Relaxed structures: In2O3

Films of In2O3 with (010) faces were cut to different thicknesses. Each has the bulk's composition, and bare surfaces. The in-plane lattice was held at the bulk's, and all atoms relaxed.

In2O3 (Pbcn), relaxed in r2SCAN+D3(BJ)-ATM:
{"group": "Pbcn", "cell": {"a": 7.957, "b": 5.506, "c": 5.601}, "sites": [["In", "8d", 0.1148, 0.2475, 0.529], ["O", "4c", 0, 0.0429, 0.25], ["O", "8d", 0.1507, 0.3904, 0.8954]]}

The (010) surface of In2O3 (Pbcn), 5.5 Å film, relaxed in r2SCAN:
20
Lattice="5.611 0 0 0 7.9726 0 0 0 18.0589" pbc="T T F"
O 4.208 0 6.651
O 4.995 2.845 6.985
O 3.422 5.127 6.985
In 5.609 0.97 7.699
In 3.034 3.095 7.682
In 5.382 4.877 7.682
In 2.808 7.002 7.699
O 2.073 1.221 8.229
O 0.733 6.752 8.229
O 1.403 3.986 8.663
O 4.208 3.986 9.396
O 4.879 1.221 9.83
O 3.538 6.752 9.83
In 2.803 0.97 10.36
In 0.229 3.095 10.377
In 2.577 4.877 10.377
In 0.002 7.002 10.36
O 2.189 2.845 11.074
O 0.616 5.127 11.074
O 1.403 0 11.408

The (010) surface of In2O3 (Pbcn), 5.5 Å film, relaxed in r2SCAN+D3(BJ)-ATM:
20
Lattice="5.6008 0 0 0 7.9584 0 0 0 18.0589" pbc="T T F"
O 4.201 0 6.647
O 4.989 2.841 6.983
O 3.412 5.117 6.983
In 5.599 0.968 7.699
In 3.029 3.089 7.682
In 5.373 4.87 7.682
In 2.802 6.99 7.699
O 2.071 1.217 8.231
O 0.729 6.741 8.231
O 1.4 3.979 8.666
O 4.201 3.979 9.393
O 4.872 1.217 9.828
O 3.529 6.741 9.828
In 2.799 0.968 10.36
In 0.228 3.089 10.377
In 2.572 4.87 10.377
In 0.001 6.99 10.36
O 2.189 2.841 11.076
O 0.612 5.117 11.076
O 1.4 0 11.412

The (010) surface of In2O3 (Pbcn), 8.3 Å film, relaxed in r2SCAN:
30
Lattice="5.611 0 0 0 7.9726 0 0 0 20.8197" pbc="T T F"
O 4.208 0 6.559
O 5.011 2.873 6.996
O 3.406 5.099 6.996
In 0.017 0.965 7.61
In 2.789 7.008 7.61
In 3.022 3.115 7.727
In 5.394 4.857 7.727
O 2.11 1.224 8.236
O 0.696 6.748 8.236
O 1.403 3.986 8.82
O 4.208 3.986 9.435
O 4.983 1.209 9.659
O 3.433 6.763 9.659
In 2.959 0.928 10.353
In 5.458 7.045 10.353
In 0.153 3.058 10.467
In 2.652 4.914 10.467
O 2.178 2.777 11.16
O 0.628 5.196 11.16
O 1.403 0 11.385
O 4.208 0 12
O 4.915 2.762 12.584
O 3.501 5.211 12.584
In 0.217 0.871 13.093
In 2.589 7.102 13.093
In 2.822 3.021 13.21
In 5.594 4.951 13.21
O 2.205 1.113 13.824
O 0.601 6.86 13.824
O 1.403 3.986 14.261

The (010) surface of In2O3 (Pbcn), 8.3 Å film, relaxed in r2SCAN+D3(BJ)-ATM:
30
Lattice="5.6008 0 0 0 7.9584 0 0 0 20.8197" pbc="T T F"
O 4.201 0 6.559
O 5.005 2.869 6.996
O 3.397 5.089 6.996
In 0.018 0.963 7.612
In 2.783 6.996 7.612
In 3.017 3.108 7.729
In 5.385 4.85 7.729
O 2.107 1.221 8.24
O 0.693 6.737 8.24
O 1.4 3.979 8.822
O 4.201 3.979 9.434
O 4.976 1.207 9.66
O 3.426 6.751 9.66
In 2.954 0.927 10.353
In 5.447 7.031 10.353
In 0.153 3.052 10.467
In 2.647 4.906 10.467
O 2.175 2.772 11.16
O 0.625 5.186 11.16
O 1.4 0 11.385
O 4.201 0 11.997
O 4.908 2.758 12.579
O 3.494 5.2 12.579
In 0.216 0.871 13.091
In 2.584 7.088 13.091
In 2.818 3.017 13.207
In 5.583 4.942 13.207
O 2.204 1.11 13.824
O 0.596 6.848 13.824
O 1.4 3.979 14.261

The (010) surface of In2O3 (Pbcn), 11.0 Å film, relaxed in r2SCAN:
40
Lattice="5.611 0 0 0 7.9726 0 0 0 23.5805" pbc="T T F"
O 4.208 0 6.548
O 5.022 2.871 6.995
O 3.395 5.101 6.995
In 0.015 0.955 7.609
In 2.791 7.017 7.609
In 3.032 3.106 7.729
In 5.384 4.867 7.729
O 2.105 1.224 8.251
O 0.7 6.748 8.251
O 1.403 3.986 8.817
O 4.208 3.986 9.409
O 4.987 1.177 9.663
O 3.429 6.796 9.663
In 2.943 0.898 10.387
In 0.177 3.041 10.42
In 2.629 4.931 10.42
In 5.473 7.074 10.387
O 2.217 2.759 11.166
O 0.588 5.213 11.166
O 1.403 0 11.521
O 4.208 0 12.06
O 5.023 2.759 12.414
O 3.394 5.213 12.414
In 0.138 0.898 13.193
In 2.982 3.041 13.16
In 5.434 4.931 13.16
In 2.668 7.074 13.193
O 2.182 1.177 13.918
O 0.624 6.796 13.918
O 1.403 3.986 14.172
O 4.208 3.986 14.764
O 4.911 1.224 15.329
O 3.506 6.748 15.329
In 0.227 3.106 15.851
In 2.579 4.867 15.851
In 2.82 0.955 15.971
In 5.596 7.017 15.971
O 2.217 2.871 16.585
O 0.589 5.101 16.585
O 1.403 0 17.033

The (010) surface of In2O3 (Pbcn), 11.0 Å film, relaxed in PBEsol:
40
Lattice="5.6091 0 0 0 7.971 0 0 0 23.5805" pbc="T T F"
O 4.207 0 6.529
O 5.017 2.872 6.976
O 3.397 5.099 6.976
In 0.008 0.957 7.609
In 2.797 7.014 7.609
In 3.033 3.102 7.727
In 5.38 4.869 7.727
O 2.103 1.219 8.243
O 0.701 6.752 8.243
O 1.402 3.985 8.814
O 4.207 3.985 9.403
O 4.984 1.175 9.664
O 3.429 6.796 9.664
In 2.938 0.9 10.384
In 0.175 3.039 10.42
In 2.629 4.932 10.42
In 5.475 7.071 10.384
O 2.218 2.764 11.161
O 0.587 5.207 11.161
O 1.402 0 11.526
O 4.207 0 12.055
O 5.023 2.764 12.419
O 3.391 5.207 12.419
In 0.134 0.9 13.197
In 2.98 3.039 13.16
In 5.434 4.932 13.16
In 2.671 7.071 13.197
O 2.18 1.175 13.917
O 0.625 6.796 13.917
O 1.402 3.985 14.178
O 4.207 3.985 14.767
O 4.908 1.219 15.338
O 3.506 6.752 15.338
In 0.229 3.102 15.854
In 2.576 4.869 15.854
In 2.813 0.957 15.971
In 5.601 7.014 15.971
O 2.212 2.872 16.605
O 0.592 5.099 16.605
O 1.402 0 17.052

The (010) surface of In2O3 (Pbcn), 11.0 Å film, relaxed in r2SCAN+D3(BJ)-ATM:
40
Lattice="5.6008 0 0 0 7.9584 0 0 0 23.5805" pbc="T T F"
O 4.201 0 6.551
O 5.016 2.867 6.998
O 3.385 5.091 6.998
In 0.016 0.953 7.615
In 2.785 7.005 7.615
In 3.027 3.098 7.733
In 5.375 4.86 7.733
O 2.103 1.221 8.259
O 0.697 6.737 8.259
O 1.4 3.979 8.821
O 4.201 3.979 9.411
O 4.979 1.175 9.666
O 3.422 6.784 9.666
In 2.939 0.898 10.39
In 0.177 3.036 10.422
In 2.624 4.923 10.422
In 5.463 7.061 10.39
O 2.214 2.755 11.167
O 0.587 5.203 11.167
O 1.4 0 11.522
O 4.201 0 12.059
O 5.014 2.755 12.413
O 3.387 5.203 12.413
In 0.138 0.898 13.191
In 2.977 3.036 13.158
In 5.424 4.923 13.158
In 2.662 7.061 13.191
O 2.178 1.175 13.915
O 0.622 6.784 13.915
O 1.4 3.979 14.17
O 4.201 3.979 14.76
O 4.903 1.221 15.322
O 3.498 6.737 15.322
In 0.226 3.098 15.847
In 2.574 4.86 15.847
In 2.816 0.953 15.966
In 5.585 7.005 15.966
O 2.216 2.867 16.583
O 0.585 5.091 16.583
O 1.4 0 17.03
